Relaxed structures: Ca2AgIn5

One point defect at a time was put into Ca2AgIn5: In interstitial; H interstitial. The perfect cell has 32 atoms. Its lattice was held, and the atoms relaxed.

Ca2AgIn5 (I4/mmm), relaxed in r2SCAN+D3(BJ)-ATM:
{"group": "I4/mmm", "cell": {"a": 6.471, "c": 9.263}, "sites": [["Ag", "2a", 0, 0, 0], ["Ca", "4c", 0, 0.5, 0], ["In", "2b", 0, 0, 0.5], ["In", "8f", 0.25, 0.25, 0.25]]}

A neutral In interstitial in Ca2AgIn5 (I4/mmm), 32-atom cell, relaxed in r2SCAN:
{"group": "I4mm", "cell": {"a": 9.206, "c": 18.651}, "sites": [["Ag", "2a", 0, 0, 0.3509], ["Ag", "2a", 0, 0, 0.741], ["Ag", "4b", 0, 0.5, 0.4995], ["Ca", "8c", 0.2378, 0.2378, 0.246], ["Ca", "8c", 0.2473, 0.2473, 0.4919], ["In", "2a", 0, 0, 0.2021], ["In", "2a", 0, 0, 0.5064], ["In", "2a", 0, 0, 0.9952], ["In", "4b", 0, 0.5, 0.2404], ["In", "8d", 0, 0.2342, 0.8641], ["In", "8d", 0, 0.2452, 0.6236], ["In", "8d", 0, 0.2721, 0.1121], ["In", "8d", 0, 0.3021, 0.3746]]}

A neutral In interstitial in Ca2AgIn5 (I4/mmm), 32-atom cell, relaxed in PBEsol:
{"group": "I4mm", "cell": {"a": 9.112, "c": 18.397}, "sites": [["Ag", "2a", 0, 0, 0.3505], ["Ag", "2a", 0, 0, 0.7411], ["Ag", "4b", 0, 0.5, 0.4994], ["Ca", "8c", 0.2377, 0.2377, 0.2461], ["Ca", "8c", 0.2477, 0.2477, 0.492], ["In", "2a", 0, 0, 0.2018], ["In", "2a", 0, 0, 0.505], ["In", "2a", 0, 0, 0.9959], ["In", "4b", 0, 0.5, 0.2405], ["In", "8d", 0, 0.2343, 0.864], ["In", "8d", 0, 0.2445, 0.6236], ["In", "8d", 0, 0.2725, 0.1119], ["In", "8d", 0, 0.301, 0.3751]]}

A neutral H interstitial in Ca2AgIn5 (I4/mmm), 32-atom cell, relaxed in r2SCAN:
{"group": "I4mm", "cell": {"a": 9.206, "c": 18.651}, "sites": [["Ag", "2a", 0, 0, 0.3564], ["Ag", "2a", 0, 0, 0.7356], ["Ag", "4b", 0, 0.5, 0.0103], ["Ca", "8c", 0.2154, 0.2154, 0.2463], ["Ca", "8c", 0.2491, 0.2491, 0.4888], ["H", "2a", 0, 0, 0.2619], ["In", "2a", 0, 0, 0.5078], ["In", "2a", 0, 0, 0.9822], ["In", "4b", 0, 0.5, 0.2323], ["In", "8d", 0, 0.231, 0.8542], ["In", "8d", 0, 0.246, 0.6231], ["In", "8d", 0, 0.2477, 0.1094], ["In", "8d", 0, 0.3181, 0.3773]]}

A neutral H interstitial in Ca2AgIn5 (I4/mmm), 32-atom cell, relaxed in PBEsol:
{"group": "I4mm", "cell": {"a": 9.112, "c": 18.397}, "sites": [["Ag", "2a", 0, 0, 0.3506], ["Ag", "2a", 0, 0, 0.7363], ["Ag", "4b", 0, 0.5, 0.0091], ["Ca", "8c", 0.2173, 0.2173, 0.2463], ["Ca", "8c", 0.2498, 0.2498, 0.9897], ["H", "2a", 0, 0, 0.2555], ["In", "2a", 0, 0, 0.5036], ["In", "2a", 0, 0, 0.9837], ["In", "4b", 0, 0.5, 0.2338], ["In", "8d", 0, 0.2325, 0.855], ["In", "8d", 0, 0.2453, 0.6228], ["In", "8d", 0, 0.2494, 0.1104], ["In", "8d", 0, 0.3125, 0.3783]]}

A neutral H interstitial in Ca2AgIn5 (I4/mmm), 32-atom cell, relaxed in r2SCAN+D3(BJ)-ATM:
{"group": "I4mm", "cell": {"a": 9.151, "c": 18.526}, "sites": [["Ag", "2a", 0, 0, 0.3552], ["Ag", "2a", 0, 0, 0.7357], ["Ag", "4b", 0, 0.5, 0.0101], ["Ca", "8c", 0.2157, 0.2157, 0.2462], ["Ca", "8c", 0.2492, 0.2492, 0.4889], ["H", "2a", 0, 0, 0.2604], ["In", "2a", 0, 0, 0.5072], ["In", "2a", 0, 0, 0.9825], ["In", "4b", 0, 0.5, 0.2325], ["In", "8d", 0, 0.2313, 0.8544], ["In", "8d", 0, 0.2459, 0.623], ["In", "8d", 0, 0.2476, 0.1097], ["In", "8d", 0, 0.317, 0.3774]]}
